Relaxed structures: K4SiGeAs4

In K4SiGeAs4, every As atom was replaced by P or Sb. Each began in the structure of K4SiGeAs4, and the atoms and the lattice relaxed within its symmetry.

K4SiGeAs4 (I222), relaxed in AM05 (VASP):
{"group": "I222", "cell": {"a": 6.481, "b": 7.015, "c": 13.377}, "sites": [["As", "8k", 0.2422, 0.1667, 0.1027], ["Ge", "2b", 0, 0.5, 0.5], ["K", "8k", 0.2487, 0.1667, 0.358], ["Si", "2a", 0, 0, 0]]}

K4SiGeAs4 (I222), relaxed in SCAN+rVV10 (VASP):
{"group": "I222", "cell": {"a": 6.444, "b": 6.937, "c": 13.257}, "sites": [["As", "8k", 0.2417, 0.17, 0.1025], ["Ge", "2b", 0, 0.5, 0.5], ["K", "8k", 0.2467, 0.1644, 0.3569], ["Si", "2a", 0, 0, 0]]}

K4SiGeAs4 (I222), relaxed in LDA (CP2K):
{"group": "I222", "cell": {"a": 6.378, "b": 6.794, "c": 13.003}, "sites": [["As", "8k", 0.2429, 0.1697, 0.1057], ["Ge", "2b", 0, 0.5, 0.5], ["K", "8k", 0.2485, 0.1633, 0.3581], ["Si", "2a", 0, 0, 0]]}

K4SiGeP4 (I222), relaxed in PBEsol (our DFT code):
{"group": "I222", "cell": {"a": 6.198, "b": 6.8, "c": 12.9}, "sites": [["Ge", "2b", 0, 0.5, 0.5], ["K", "8k", 0.2483, 0.1624, 0.3549], ["P", "8k", 0.2416, 0.1679, 0.0994], ["Si", "2a", 0, 0, 0]]}

K4SiGeP4 (I222), relaxed in AM05 (VASP):
{"group": "I222", "cell": {"a": 6.217, "b": 6.878, "c": 13.001}, "sites": [["Ge", "2b", 0, 0.5, 0.5], ["K", "8k", 0.2487, 0.1643, 0.3551], ["P", "8k", 0.2419, 0.1659, 0.0983], ["Si", "2a", 0, 0, 0]]}

K4SiGeP4 (I222), relaxed in SCAN+rVV10 (VASP):
{"group": "I222", "cell": {"a": 6.19, "b": 6.8, "c": 12.935}, "sites": [["Ge", "2b", 0, 0.5, 0.5], ["K", "8k", 0.247, 0.1613, 0.354], ["P", "8k", 0.2413, 0.1687, 0.098], ["Si", "2a", 0, 0, 0]]}

K4SiGeP4 (I222), relaxed in LDA (CP2K):
{"group": "I222", "cell": {"a": 6.137, "b": 6.686, "c": 12.696}, "sites": [["Ge", "2b", 0, 0.5, 0.5], ["K", "8k", 0.2484, 0.1594, 0.3548], ["P", "8k", 0.2422, 0.1684, 0.1007], ["Si", "2a", 0, 0, 0]]}

K4SiGeSb4 (I222), relaxed in PBEsol (our DFT code):
{"group": "I222", "cell": {"a": 7.012, "b": 7.254, "c": 14.045}, "sites": [["Ge", "2b", 0, 0.5, 0.5], ["K", "8k", 0.2485, 0.1685, 0.3636], ["Sb", "8k", 0.2429, 0.1672, 0.1101], ["Si", "2a", 0, 0, 0]]}

K4SiGeSb4 (I222), relaxed in r2SCAN (our DFT code):
{"group": "I222", "cell": {"a": 7.068, "b": 7.345, "c": 14.18}, "sites": [["Ge", "2b", 0, 0.5, 0.5], ["K", "8k", 0.2481, 0.1708, 0.3624], ["Sb", "8k", 0.2434, 0.1691, 0.1073], ["Si", "2a", 0, 0, 0]]}

K4SiGeSb4 (I222), relaxed in AM05 (VASP):
{"group": "I222", "cell": {"a": 7.067, "b": 7.332, "c": 14.2}, "sites": [["Ge", "2b", 0, 0.5, 0.5], ["K", "8k", 0.2491, 0.1697, 0.3636], ["Sb", "8k", 0.2433, 0.1653, 0.1086], ["Si", "2a", 0, 0, 0]]}

K4SiGeSb4 (I222), relaxed in SCAN+rVV10 (VASP):
{"group": "I222", "cell": {"a": 7.006, "b": 7.296, "c": 14.076}, "sites": [["Ge", "2b", 0, 0.5, 0.5], ["K", "8k", 0.2473, 0.1692, 0.3632], ["Sb", "8k", 0.2433, 0.169, 0.1091], ["Si", "2a", 0, 0, 0]]}

K4SiGeSb4 (I222), relaxed in LDA (CP2K):
{"group": "I222", "cell": {"a": 6.923, "b": 7.13, "c": 13.759}, "sites": [["Ge", "2b", 0, 0.5, 0.5], ["K", "8k", 0.2484, 0.1683, 0.3647], ["Sb", "8k", 0.2433, 0.1692, 0.1122], ["Si", "2a", 0, 0, 0]]}

K4SiGeSb4 (I222), held on the lattice of K4SiGeAs4, relaxed in HSE06 (our DFT code):
{"group": "I222", "cell": {"a": 6.49, "b": 7.045, "c": 13.364}, "sites": [["Ge", "2b", 0, 0.5, 0.5], ["K", "8k", 0.2463, 0.1628, 0.3673], ["Sb", "8k", 0.2432, 0.1768, 0.1169], ["Si", "2a", 0, 0, 0]]}

K4SiGeSb4 (I222), held on the lattice of K4SiGeAs4, relaxed in PBEsol (our DFT code):
{"group": "I222", "cell": {"a": 6.446, "b": 6.936, "c": 13.254}, "sites": [["Ge", "2b", 0, 0.5, 0.5], ["K", "8k", 0.2459, 0.1623, 0.3701], ["Sb", "8k", 0.2426, 0.1752, 0.1215], ["Si", "2a", 0, 0, 0]]}

K4SiGeSb4 (I222), held on the lattice of K4SiGeAs4, relaxed in r2SCAN (our DFT code):
{"group": "I222", "cell": {"a": 6.468, "b": 7.005, "c": 13.355}, "sites": [["Ge", "2b", 0, 0.5, 0.5], ["K", "8k", 0.2458, 0.1645, 0.3674], ["Sb", "8k", 0.2432, 0.1786, 0.1178], ["Si", "2a", 0, 0, 0]]}

K4SiGeSb4 (I222), held on the lattice of K4SiGeAs4, relaxed in AM05 (VASP):
{"group": "I222", "cell": {"a": 6.48, "b": 7.016, "c": 13.378}, "sites": [["Ge", "2b", 0, 0.5, 0.5], ["K", "8k", 0.2463, 0.1625, 0.3696], ["Sb", "8k", 0.243, 0.1738, 0.1202], ["Si", "2a", 0, 0, 0]]}

K4SiGeSb4 (I222), held on the lattice of K4SiGeAs4, relaxed in SCAN+rVV10 (VASP):
{"group": "I222", "cell": {"a": 6.445, "b": 6.936, "c": 13.258}, "sites": [["Ge", "2b", 0, 0.5, 0.5], ["K", "8k", 0.2453, 0.1638, 0.3686], ["Sb", "8k", 0.2431, 0.178, 0.1198], ["Si", "2a", 0, 0, 0]]}

K4SiGeSb4 (I222), held on the lattice of K4SiGeAs4, relaxed in LDA (CP2K):
{"group": "I222", "cell": {"a": 6.378, "b": 6.794, "c": 13.005}, "sites": [["Ge", "2b", 0, 0.5, 0.5], ["K", "8k", 0.2462, 0.163, 0.3713], ["Sb", "8k", 0.2431, 0.1771, 0.1234], ["Si", "2a", 0, 0, 0]]}
